Relaxed structures: WO3

One point defect at a time was put into WO3: O vacancy; H interstitial. The perfect cell has 32 atoms. Its lattice was held, and the atoms relaxed.

A neutral O vacancy in WO3 (Pm-3m), 32-atom cell, relaxed in PBE (VASP):
{"group": "P4/mmm", "cell": {"a": 7.669, "c": 7.669}, "sites": [["O", "1b", 0, 0, 0.5], ["O", "1c", 0.5, 0.5, 0], ["O", "1d", 0.5, 0.5, 0.5], ["O", "2e", 0, 0.5, 0.5], ["O", "2f", 0, 0.5, 0], ["O", "8s", 0, 0.2444, 0.2388], ["O", "8t", 0.2487, 0.5, 0.25], ["W", "2g", 0, 0, 0.2636], ["W", "2h", 0.5, 0.5, 0.2501], ["W", "4i", 0, 0.5, 0.248]]}

A neutral H interstitial in WO3 (Pm-3m), 32-atom cell, spin-polarized, relaxed in PBE (VASP):
{"group": "Pm-3m", "cell": {"a": 7.669}, "sites": [["H", "1a", 0, 0, 0], ["O", "12i", 0, 0.2505, 0.2505], ["O", "12j", 0.2502, 0.2502, 0.5], ["W", "8g", 0.2501, 0.2501, 0.2501]]}
